Relaxed structures: Hf2Ta2CN3

In Hf2Ta2CN3, one Ta atom in 8 was replaced by V, Nb or Mo. All runs used one cell of 32 atoms, in which the atoms and the lattice relaxed.

Hf2Ta2CN3 (P-3m1), relaxed in optPBE-vdW (VASP):
{"group": "P-3m1", "cell": {"a": 3.095, "c": 11.0}, "sites": [["C", "1a", 0, 0, 0], ["Hf", "2d", "1/3", "2/3", 0.3755], ["N", "1b", 0, 0, 0.5], ["N", "2c", 0, 0, 0.2492], ["Ta", "2d", "1/3", "2/3", 0.8777]]}

Hf2Ta2CN3 (P-3m1), relaxed in r2SCAN+SOC (our DFT code):
{"group": "P-3m1", "cell": {"a": 3.075, "c": 10.914}, "sites": [["C", "1a", 0, 0, 0], ["Hf", "2d", "1/3", "2/3", 0.6246], ["N", "1b", 0, 0, 0.5], ["N", "2c", 0, 0, 0.2488], ["Ta", "2d", "1/3", "2/3", 0.1221]]}

Hf2Ta2CN3 (P-3m1), relaxed in HSE06 (our DFT code):
{"group": "P-3m1", "cell": {"a": 3.074, "c": 10.87}, "sites": [["C", "1a", 0, 0, 0], ["Hf", "2d", "1/3", "2/3", 0.6248], ["N", "1b", 0, 0, 0.5], ["N", "2c", 0, 0, 0.2487], ["Ta", "2d", "1/3", "2/3", 0.1222]]}

V substituting for Ta in Hf2Ta2CN3 (P-3m1), 1 in 8, relaxed in r2SCAN (our DFT code):
{"group": "P3m1", "cell": {"a": 6.14, "c": 10.865}, "sites": [["C", "1b", "1/3", "2/3", 0.0011], ["C", "3d", 0.3297, 0.1648, 0.0019], ["Hf", "1a", 0, 0, 0.6243], ["Hf", "1c", "2/3", "1/3", 0.3753], ["Hf", "3d", 0.0007, 0.5003, 0.6246], ["Hf", "3d", 0.166, 0.332, 0.3735], ["N", "1b", "1/3", "2/3", 0.2469], ["N", "1b", "1/3", "2/3", 0.4991], ["N", "1b", "1/3", "2/3", 0.7519], ["N", "3d", 0.3325, 0.1663, 0.2472], ["N", "3d", 0.3332, 0.1666, 0.752], ["N", "3d", 0.3338, 0.1669, 0.4997], ["Ta", "1c", "2/3", "1/3", 0.8777], ["Ta", "3d", 0.1656, 0.3312, 0.8798], ["Ta", "3d", 0.5015, 0.0031, 0.122], ["V", "1a", 0, 0, 0.1221]]}

V substituting for Ta in Hf2Ta2CN3 (P-3m1), 1 in 8, relaxed in PBEsol (our DFT code):
{"group": "P3m1", "cell": {"a": 6.11, "c": 10.794}, "sites": [["C", "1b", "1/3", "2/3", 0.0009], ["C", "3d", 0.3284, 0.1642, 0.0022], ["Hf", "1a", 0, 0, 0.6248], ["Hf", "1c", "2/3", "1/3", 0.3745], ["Hf", "3d", 0.0005, 0.5003, 0.6249], ["Hf", "3d", 0.1661, 0.3321, 0.3732], ["N", "1b", "1/3", "2/3", 0.2465], ["N", "1b", "1/3", "2/3", 0.4992], ["N", "1b", "1/3", "2/3", 0.7525], ["N", "3d", 0.3307, 0.1653, 0.2461], ["N", "3d", 0.3335, 0.1668, 0.7527], ["N", "3d", 0.3339, 0.1669, 0.4996], ["Ta", "1c", "2/3", "1/3", 0.878], ["Ta", "3d", 0.1658, 0.3316, 0.8793], ["Ta", "3d", 0.501, 0.0021, 0.1224], ["V", "1a", 0, 0, 0.1224]]}

V substituting for Ta in Hf2Ta2CN3 (P-3m1), 1 in 8, relaxed in optPBE-vdW (VASP):
{"group": "P3m1", "cell": {"a": 6.175, "c": 10.952}, "sites": [["C", "1b", "1/3", "2/3", 0.001], ["C", "3d", 0.3293, 0.1647, 0.002], ["Hf", "1a", 0, 0, 0.6244], ["Hf", "1c", "2/3", "1/3", 0.3752], ["Hf", "3d", 0.0007, 0.5003, 0.6245], ["Hf", "3d", 0.166, 0.332, 0.3735], ["N", "1b", "1/3", "2/3", 0.2474], ["N", "1b", "1/3", "2/3", 0.4992], ["N", "1b", "1/3", "2/3", 0.7514], ["N", "3d", 0.332, 0.166, 0.2475], ["N", "3d", 0.3333, 0.1666, 0.7516], ["N", "3d", 0.3337, 0.1668, 0.4997], ["Ta", "1c", "2/3", "1/3", 0.8777], ["Ta", "3d", 0.1657, 0.3315, 0.8796], ["Ta", "3d", 0.5014, 0.0028, 0.1221], ["V", "1a", 0, 0, 0.1222]]}

V substituting for Ta in Hf2Ta2CN3 (P-3m1), 1 in 8, relaxed in HSE06 (our DFT code):
{"group": "P3m1", "cell": {"a": 6.133, "c": 10.815}, "sites": [["C", "1b", "1/3", "2/3", 0.0009], ["C", "3d", 0.3296, 0.1648, 0.0019], ["Hf", "1a", 0, 0, 0.6242], ["Hf", "1c", "2/3", "1/3", 0.375], ["Hf", "3d", 0.0008, 0.5004, 0.6249], ["Hf", "3d", 0.1658, 0.3315, 0.3733], ["N", "1b", "1/3", "2/3", 0.2466], ["N", "1b", "1/3", "2/3", 0.499], ["N", "1b", "1/3", "2/3", 0.752], ["N", "3d", 0.333, 0.1665, 0.7521], ["N", "3d", 0.3331, 0.1666, 0.2472], ["N", "3d", 0.3345, 0.1673, 0.4998], ["Ta", "1c", "2/3", "1/3", 0.8773], ["Ta", "3d", 0.1652, 0.3303, 0.8798], ["Ta", "3d", 0.5015, 0.0029, 0.1221], ["V", "1a", 0, 0, 0.1218]]}

Nb substituting for Ta in Hf2Ta2CN3 (P-3m1), 1 in 8, relaxed in r2SCAN (our DFT code):
{"group": "P3m1", "cell": {"a": 6.158, "c": 10.912}, "sites": [["C", "1b", "1/3", "2/3", 0.0002], ["C", "3d", 0.3346, 0.1673, 0.9995], ["Hf", "1a", 0, 0, 0.6246], ["Hf", "1c", "2/3", "1/3", 0.3761], ["Hf", "3d", 0.0002, 0.5001, 0.6246], ["Hf", "3d", 0.1665, 0.333, 0.3751], ["N", "1b", "1/3", "2/3", 0.2484], ["N", "1b", "1/3", "2/3", 0.4998], ["N", "1b", "1/3", "2/3", 0.7513], ["N", "3d", 0.3331, 0.1665, 0.7511], ["N", "3d", 0.3332, 0.1666, 0.5002], ["N", "3d", 0.3366, 0.1683, 0.2492], ["Nb", "1a", 0, 0, 0.1229], ["Ta", "1c", "2/3", "1/3", 0.8772], ["Ta", "3d", 0.1664, 0.3328, 0.8781], ["Ta", "3d", 0.5006, 0.0012, 0.122]]}

Nb substituting for Ta in Hf2Ta2CN3 (P-3m1), 1 in 8, relaxed in PBEsol (our DFT code):
{"group": "P3m1", "cell": {"a": 6.128, "c": 10.839}, "sites": [["C", "1b", "1/3", "2/3", 0.0002], ["C", "3d", 0.3342, 0.1671, 0.9997], ["Hf", "1a", 0, 0, 0.6249], ["Hf", "1c", "2/3", "1/3", 0.3757], ["Hf", "3d", 0.0002, 0.5001, 0.6249], ["Hf", "3d", 0.1666, 0.3331, 0.3748], ["N", "1b", "1/3", "2/3", 0.2478], ["N", "1b", "1/3", "2/3", 0.4998], ["N", "1b", "1/3", "2/3", 0.752], ["N", "3d", 0.3331, 0.1666, 0.7518], ["N", "3d", 0.3332, 0.1666, 0.5001], ["N", "3d", 0.336, 0.168, 0.2484], ["Nb", "1a", 0, 0, 0.1231], ["Ta", "1c", "2/3", "1/3", 0.877], ["Ta", "3d", 0.1665, 0.333, 0.8778], ["Ta", "3d", 0.5005, 0.001, 0.1223]]}

Nb substituting for Ta in Hf2Ta2CN3 (P-3m1), 1 in 8, relaxed in optPBE-vdW (VASP):
{"group": "P3m1", "cell": {"a": 6.191, "c": 10.997}, "sites": [["C", "1b", "1/3", "2/3", 0.0002], ["C", "3d", 0.3342, 0.1671, 0.9997], ["Hf", "1a", 0, 0, 0.6245], ["Hf", "1c", "2/3", "1/3", 0.3761], ["Hf", "3d", 0.0002, 0.5001, 0.6245], ["Hf", "3d", 0.1665, 0.3331, 0.3751], ["N", "1b", "1/3", "2/3", 0.2488], ["N", "1b", "1/3", "2/3", 0.4998], ["N", "1b", "1/3", "2/3", 0.7509], ["N", "3d", 0.3331, 0.1665, 0.7507], ["N", "3d", 0.3332, 0.1666, 0.5001], ["N", "3d", 0.3359, 0.168, 0.2495], ["Nb", "1a", 0, 0, 0.123], ["Ta", "1c", "2/3", "1/3", 0.8771], ["Ta", "3d", 0.1664, 0.3328, 0.878], ["Ta", "3d", 0.5006, 0.0011, 0.1221]]}

Nb substituting for Ta in Hf2Ta2CN3 (P-3m1), 1 in 8, relaxed in HSE06 (our DFT code):
{"group": "P3m1", "cell": {"a": 6.147, "c": 10.868}, "sites": [["C", "1b", "1/3", "2/3", 0.0002], ["C", "3d", 0.3341, 0.167, 0.9997], ["Hf", "1a", 0, 0, 0.6247], ["Hf", "1c", "2/3", "1/3", 0.3757], ["Hf", "3d", 0.0003, 0.5001, 0.6248], ["Hf", "3d", 0.1665, 0.333, 0.3749], ["N", "1b", "1/3", "2/3", 0.2483], ["N", "1b", "1/3", "2/3", 0.4998], ["N", "1b", "1/3", "2/3", 0.7513], ["N", "3d", 0.3331, 0.1665, 0.7512], ["N", "3d", 0.3336, 0.1668, 0.5002], ["N", "3d", 0.336, 0.168, 0.249], ["Nb", "1a", 0, 0, 0.1229], ["Ta", "1c", "2/3", "1/3", 0.8772], ["Ta", "3d", 0.1663, 0.3325, 0.878], ["Ta", "3d", 0.5005, 0.001, 0.1221]]}

Mo substituting for Ta in Hf2Ta2CN3 (P-3m1), 1 in 8, relaxed in r2SCAN (our DFT code):
{"group": "P3m1", "cell": {"a": 6.138, "c": 10.925}, "sites": [["C", "1b", "1/3", "2/3", 0.0005], ["C", "3d", 0.3313, 0.1656, 0.0008], ["Hf", "1a", 0, 0, 0.6242], ["Hf", "1c", "2/3", "1/3", 0.3773], ["Hf", "3d", 0.0006, 0.5003, 0.6244], ["Hf", "3d", 0.1664, 0.3328, 0.3755], ["Mo", "1a", 0, 0, 0.1234], ["N", "1b", "1/3", "2/3", 0.2475], ["N", "1b", "1/3", "2/3", 0.4999], ["N", "1b", "1/3", "2/3", 0.7509], ["N", "3d", 0.3336, 0.1668, 0.7512], ["N", "3d", 0.3337, 0.1669, 0.5003], ["N", "3d", 0.3346, 0.1673, 0.248], ["Ta", "1c", "2/3", "1/3", 0.8762], ["Ta", "3d", 0.1661, 0.3321, 0.8778], ["Ta", "3d", 0.5012, 0.0025, 0.122]]}

Mo substituting for Ta in Hf2Ta2CN3 (P-3m1), 1 in 8, relaxed in PBEsol (our DFT code):
{"group": "P3m1", "cell": {"a": 6.109, "c": 10.85}, "sites": [["C", "1b", "1/3", "2/3", 0.0004], ["C", "3d", 0.3303, 0.1652, 0.001], ["Hf", "1a", 0, 0, 0.6246], ["Hf", "1c", "2/3", "1/3", 0.3765], ["Hf", "3d", 0.0004, 0.5002, 0.6249], ["Hf", "3d", 0.1665, 0.333, 0.3751], ["Mo", "1a", 0, 0, 0.1232], ["N", "1b", "1/3", "2/3", 0.247], ["N", "1b", "1/3", "2/3", 0.4999], ["N", "1b", "1/3", "2/3", 0.7517], ["N", "3d", 0.3332, 0.1666, 0.247], ["N", "3d", 0.3338, 0.1669, 0.5001], ["N", "3d", 0.3338, 0.1669, 0.752], ["Ta", "1c", "2/3", "1/3", 0.8766], ["Ta", "3d", 0.1662, 0.3325, 0.8775], ["Ta", "3d", 0.5008, 0.0015, 0.1224]]}

Mo substituting for Ta in Hf2Ta2CN3 (P-3m1), 1 in 8, relaxed in optPBE-vdW (VASP):
{"group": "P3m1", "cell": {"a": 6.174, "c": 11.006}, "sites": [["C", "1b", "1/3", "2/3", 0.0005], ["C", "3d", 0.331, 0.1655, 0.0009], ["Hf", "1a", 0, 0, 0.6243], ["Hf", "1c", "2/3", "1/3", 0.3771], ["Hf", "3d", 0.0005, 0.5003, 0.6244], ["Hf", "3d", 0.1665, 0.3329, 0.3754], ["Mo", "1a", 0, 0, 0.1235], ["N", "1b", "1/3", "2/3", 0.248], ["N", "1b", "1/3", "2/3", 0.4998], ["N", "1b", "1/3", "2/3", 0.7506], ["N", "3d", 0.3336, 0.1668, 0.5002], ["N", "3d", 0.3336, 0.1668, 0.7508], ["N", "3d", 0.3342, 0.1671, 0.2483], ["Ta", "1c", "2/3", "1/3", 0.8763], ["Ta", "3d", 0.1662, 0.3323, 0.8777], ["Ta", "3d", 0.5011, 0.0022, 0.1222]]}

Mo substituting for Ta in Hf2Ta2CN3 (P-3m1), 1 in 8, relaxed in r2SCAN+SOC (our DFT code):
{"group": "P3m1", "cell": {"a": 6.134, "c": 10.922}, "sites": [["C", "1b", "1/3", "2/3", 0.0005], ["C", "3d", 0.3313, 0.1657, 0.0008], ["Hf", "1a", 0, 0, 0.6242], ["Hf", "1c", "2/3", "1/3", 0.3773], ["Hf", "3d", 0.0006, 0.5003, 0.6244], ["Hf", "3d", 0.1664, 0.3329, 0.3755], ["Mo", "1a", 0, 0, 0.1234], ["N", "1b", "1/3", "2/3", 0.2476], ["N", "1b", "1/3", "2/3", 0.4998], ["N", "1b", "1/3", "2/3", 0.7508], ["N", "3d", 0.3336, 0.1668, 0.7511], ["N", "3d", 0.3337, 0.1669, 0.5003], ["N", "3d", 0.3347, 0.1673, 0.2481], ["Ta", "1c", "2/3", "1/3", 0.8763], ["Ta", "3d", 0.1661, 0.3321, 0.8778], ["Ta", "3d", 0.5012, 0.0025, 0.122]]}

Mo substituting for Ta in Hf2Ta2CN3 (P-3m1), 1 in 8, relaxed in HSE06 (our DFT code):
{"group": "P3m1", "cell": {"a": 6.13, "c": 10.875}, "sites": [["C", "1b", "1/3", "2/3", 0.0003], ["C", "3d", 0.331, 0.1655, 0.001], ["Hf", "1a", 0, 0, 0.6241], ["Hf", "1c", "2/3", "1/3", 0.3772], ["Hf", "3d", 0.0005, 0.5003, 0.6245], ["Hf", "3d", 0.1664, 0.3327, 0.3755], ["Mo", "1a", 0, 0, 0.1236], ["N", "1b", "1/3", "2/3", 0.2474], ["N", "1b", "1/3", "2/3", 0.4998], ["N", "1b", "1/3", "2/3", 0.7508], ["N", "3d", 0.3335, 0.1667, 0.7512], ["N", "3d", 0.3339, 0.1669, 0.5003], ["N", "3d", 0.3344, 0.1672, 0.2478], ["Ta", "1c", "2/3", "1/3", 0.876], ["Ta", "3d", 0.1659, 0.3318, 0.8778], ["Ta", "3d", 0.5013, 0.0026, 0.1221]]}
